Computed properties of CsAgRuBr3Cl3 (P1)

CsAgRuBr3Cl3 was derived from KAgRuCl6 (P312) by replacing K by Cs, then replacing 50% of the Cl by Br in an ordered pattern.

PBEsol: plane-wave DFT (VASP), gave the structure
HSE06: hybrid DFT (VASP), at the PBEsol geometry
PET-OMat-S: machine-learned potential, relaxed for itself

Computing times, on virtual CPUs of a shared Intel Xeon server
Method | k-points | One run
PBEsol (VASP) | 5×5×4 | not given
r2SCAN (Quantum ESPRESSO) | 5×5×4 | 22 min on 16 CPUs
TASK (VASP) | 5×5×4 | not given
HSE06 (VASP) | 3×3×2 | not given
PET-OMat-S | n/a | under 1 s on 1 CPU
PBEsol+DMFT (w2dynamics) | 6×6×4 | not given
One run is the wall time to compute the 9-atom cell from scratch, at fixed geometry with those k-points, plus any analysis of its bands, orbitals and charges, which differs between methods. DMFT's k-points and times are for primitive cells, which can have fewer atoms, and one run covers its bands and all the iterations of its loop.

The formation energy's elemental references include the Br2 molecule. The spins were started parallel, and another order may lie lower.

Method | Band gap (eV) | Formation energy (eV/atom) | Spin moment per atom (μB) | Volume per atom (Å³)
PBEsol | 0.04 | −0.813 | 0.22 | 33.22
HSE06 | 0.96 | n/a | 0.22 | n/a
PET-OMat-S | n/a | −0.909 | n/a | 36.28

The PBEsol gap is so narrow that the bands may be crossed or inverted. The hybrid M06-2X in the program VASP has no result, as it failed a test of convergence. Dynamical mean-field theory (PBEsol+DMFT in w2dynamics; U = 4.8 eV and J = 0.62 eV on Ru d; a static U of 3 eV on Br p and 4 eV on Cl p) describes the paramagnet at 600 K. Such results depend on U and J, and some true Mott insulators stay metals. The paramagnet is a bad metal, in which d electrons of Ru scatter too strongly to form quasiparticles, so it has no mass enhancement. It has unscreened d moments of up to 1.7 μB.

At 0 K, PET-OMat-S finds a vibration that is very soft or unstable.

data_CsAgRuBr3Cl3
_symmetry_space_group_name_H-M 'P1'
_symmetry_Int_Tables_number 1
_cell_length_a 6.657
_cell_length_b 6.694
_cell_length_c 7.701
_cell_angle_alpha 90.44
_cell_angle_beta 90.48
_cell_angle_gamma 119.37
loop_
_atom_site_label
_atom_site_fract_x
_atom_site_fract_y
_atom_site_fract_z
Br1 0.9678 0.6212 0.3128
Cl1 0.6738 0.0397 0.3405
Br2 0.3617 0.3201 0.3227
Br3 0.3959 0.0332 0.6961
Cl2 0.9777 0.3665 0.6765
Cl3 0.659 0.6166 0.6676
Cs1 0.9455 0.0006 0.9845
Ru1 0.6756 0.3327 0.5033
Ag1 0.343 0.6693 0.496